Crystal record: Eu2Bi2O5 (P21/c)

The starting structure is that of Ba2Bi2O5 (P21/c), with Ba replaced by Eu.

VASP relaxed the atoms and the lattice in PBE+U, with PBE PAW potentials (O, Eu, Bi), a 520 eV cutoff, Gaussian smearing of 0.05 eV, U = 6 eV on Eu f and 3×3×4 k-points along the computed cell's own vectors. The spins are collinear and spin–orbit coupling is left out, so no moment has an orbital part. An atom's moment is the part within a sphere round it, so the atoms' moments needn't add up to the cell's. In a test, a search of spin orders like the one below ended with antiparallel spins for three in four known antiferromagnets, and with parallel ones for seven in eight ferromagnets.

Computing times, on virtual CPUs of a shared server
Method | k-points | Work | Runs | Total CPU time
PBE+U (VASP) | 3×3×4 | 1 cell of 18 atoms, relaxed | 7 | 8.7 h
A total includes any relaxation, mostly from another method's geometry, and further runs for band edges, spin states, other properties or references, whose cells and meshes can differ.

The PBE+U formation energy is against the pure elements, each relaxed by the same method. It includes the fitted corrections of Wang et al. (2021) that the Materials Project uses: −0.687 eV for each O. In a test on known compounds, such values lay typically 0.05 eV per atom from measured enthalpies, and over 0.18 in one case of ten. It doesn't show whether the crystal is stable against other compounds.

The crystal is monoclinic (P21/c). Its 18-atom cell in JSON:
{"lattice_angstrom": [[7.304, 0.0, -0.2715], [0.0, 7.0485, 0.0], [-1.2697, 0.0, 6.2719]], "species": ["O", "O", "O", "O", "O", "O", "O", "O", "O", "O", "Eu", "Eu", "Eu", "Eu", "Bi", "Bi", "Bi", "Bi"], "fractional": [[0.199, 0.1906, 0.5479], [0.801, 0.6906, 0.9521], [0.801, 0.8094, 0.4521], [0.199, 0.3094, 0.0479], [0.8295, 0.4025, 0.3091], [0.1705, 0.9025, 0.1909], [0.1705, 0.5975, 0.6909], [0.8295, 0.0975, 0.8091], [0.5, 0.0, 0.0], [0.5, 0.5, 0.5], [0.8753, 0.0755, 0.2106], [0.1247, 0.5755, 0.2894], [0.1247, 0.9245, 0.7894], [0.8753, 0.4245, 0.7106], [0.3753, 0.1193, 0.2695], [0.6247, 0.6193, 0.2305], [0.6247, 0.8807, 0.7305], [0.3753, 0.3807, 0.7695]]}

Spin moments in μB, in the same order of atoms:
PBE+U: −0.01 −0.01 −0.01 −0.01 −0.04 −0.04 −0.04 −0.04 −0.01 −0.01 6.72 6.72 6.72 6.72 0.01 0.01 0.01 0.01

Property | Method and value
Net spin moment of the 18-atom cell | PBE+U gives 28.00 μB
Formation energy | PBE+U gives −2.319 eV/atom
Volume | PBE+U gives 17.80 Å³ per atom

In PBE+U the state given has parallel spins, and a gap at the computed k-points. Its spins started with sizes of 7 μB on Eu. The crystal was first relaxed from a start with parallel spins, and two other patterns of signs were then tried at that geometry. The first state is the one given. The nearest other had antiparallel spins that cancel, and lay 2 meV per atom of Eu above it. So small a difference leaves the true order open. The relaxation kept the symmetry of the atoms and their starting spins. Any distortions of under 0.02 Å were then averaged out.